Relaxed structures: TiMnFePt

A uniaxial stress strained TiMnFePt along [001]. Positive strain is tensile. Indices refer to the conventional cell of the ordered crystal (Pmmm). On the tetragonal axes of the simpler crystal in which Ti and Mn aren't told apart, [001] is of the type <100>. The atoms and the rest of the lattice relaxed, so that the only stress is the imposed one.

TiMnFePt (Pmmm), spin-polarized, relaxed in PBEsol:
{"group": "Pmmm", "cell": {"a": 3.417, "b": 3.907, "c": 3.975}, "sites": [["Fe", "1f", 0.5, 0.5, 0], ["Mn", "1g", 0, 0.5, 0.5], ["Pt", "1d", 0.5, 0, 0.5], ["Ti", "1a", 0, 0, 0]]}

TiMnFePt (Pmmm), spin-polarized, relaxed in r2SCAN (doubtful):
{"group": "Pmmm", "cell": {"a": 3.471, "b": 3.987, "c": 4.08}, "sites": [["Fe", "1f", 0.5, 0.5, 0], ["Mn", "1g", 0, 0.5, 0.5], ["Pt", "1d", 0.5, 0, 0.5], ["Ti", "1a", 0, 0, 0]]}

TiMnFePt (Pmmm), -2.4% uniaxial strain along [001], spin-polarized, relaxed in PBEsol:
{"group": "Pmmm", "cell": {"a": 3.504, "b": 3.877, "c": 3.879}, "sites": [["Fe", "1f", 0.5, 0.5, 0], ["Mn", "1g", 0, 0.5, 0.5], ["Pt", "1d", 0.5, 0, 0.5], ["Ti", "1a", 0, 0, 0]]}

TiMnFePt (Pmmm), -2.4% uniaxial strain along [001], spin-polarized, relaxed in r2SCAN (doubtful):
{"group": "Pmmm", "cell": {"a": 3.616, "b": 3.922, "c": 3.983}, "sites": [["Fe", "1f", 0.5, 0.5, 0], ["Mn", "1g", 0, 0.5, 0.5], ["Pt", "1d", 0.5, 0, 0.5], ["Ti", "1a", 0, 0, 0]]}

TiMnFePt (Pmmm), -1.2% uniaxial strain along [001], spin-polarized, relaxed in PBEsol:
{"group": "Pmmm", "cell": {"a": 3.458, "b": 3.894, "c": 3.927}, "sites": [["Fe", "1f", 0.5, 0.5, 0], ["Mn", "1g", 0, 0.5, 0.5], ["Pt", "1d", 0.5, 0, 0.5], ["Ti", "1a", 0, 0, 0]]}

TiMnFePt (Pmmm), -1.2% uniaxial strain along [001], spin-polarized, relaxed in r2SCAN (doubtful):
{"group": "Pmmm", "cell": {"a": 3.539, "b": 3.958, "c": 4.032}, "sites": [["Fe", "1f", 0.5, 0.5, 0], ["Mn", "1g", 0, 0.5, 0.5], ["Pt", "1d", 0.5, 0, 0.5], ["Ti", "1a", 0, 0, 0]]}

TiMnFePt (Pmmm), +1.2% uniaxial strain along [001], spin-polarized, relaxed in PBEsol:
{"group": "Pmmm", "cell": {"a": 3.381, "b": 3.915, "c": 4.023}, "sites": [["Fe", "1f", 0.5, 0.5, 0], ["Mn", "1g", 0, 0.5, 0.5], ["Pt", "1d", 0.5, 0, 0.5], ["Ti", "1a", 0, 0, 0]]}

TiMnFePt (Pmmm), +1.2% uniaxial strain along [001], spin-polarized, relaxed in r2SCAN (doubtful):
{"group": "Pmmm", "cell": {"a": 3.42, "b": 4.005, "c": 4.13}, "sites": [["Fe", "1f", 0.5, 0.5, 0], ["Mn", "1g", 0, 0.5, 0.5], ["Pt", "1d", 0.5, 0, 0.5], ["Ti", "1a", 0, 0, 0]]}

TiMnFePt (Pmmm), +2.4% uniaxial strain along [001], spin-polarized, relaxed in PBEsol:
{"group": "Pmmm", "cell": {"a": 3.348, "b": 3.922, "c": 4.07}, "sites": [["Fe", "1f", 0.5, 0.5, 0], ["Mn", "1g", 0, 0.5, 0.5], ["Pt", "1d", 0.5, 0, 0.5], ["Ti", "1a", 0, 0, 0]]}

TiMnFePt (Pmmm), +2.4% uniaxial strain along [001], spin-polarized, relaxed in r2SCAN (doubtful):
{"group": "Pmmm", "cell": {"a": 3.383, "b": 4.014, "c": 4.179}, "sites": [["Fe", "1f", 0.5, 0.5, 0], ["Mn", "1g", 0, 0.5, 0.5], ["Pt", "1d", 0.5, 0, 0.5], ["Ti", "1a", 0, 0, 0]]}

TiMnFePt (Pmmm), +2.4% uniaxial strain along [001], other dimensions held, spin-polarized, relaxed in PBEsol:
{"group": "Pmmm", "cell": {"a": 3.417, "b": 3.906, "c": 4.07}, "sites": [["Fe", "1f", 0.5, 0.5, 0], ["Mn", "1g", 0, 0.5, 0.5], ["Pt", "1d", 0.5, 0, 0.5], ["Ti", "1a", 0, 0, 0]]}

TiMnFePt (Pmmm), +2.4% uniaxial strain along [001], other dimensions held, spin-polarized, relaxed in r2SCAN (doubtful):
{"group": "Pmmm", "cell": {"a": 3.469, "b": 3.988, "c": 4.179}, "sites": [["Fe", "1f", 0.5, 0.5, 0], ["Mn", "1g", 0, 0.5, 0.5], ["Pt", "1d", 0.5, 0, 0.5], ["Ti", "1a", 0, 0, 0]]}
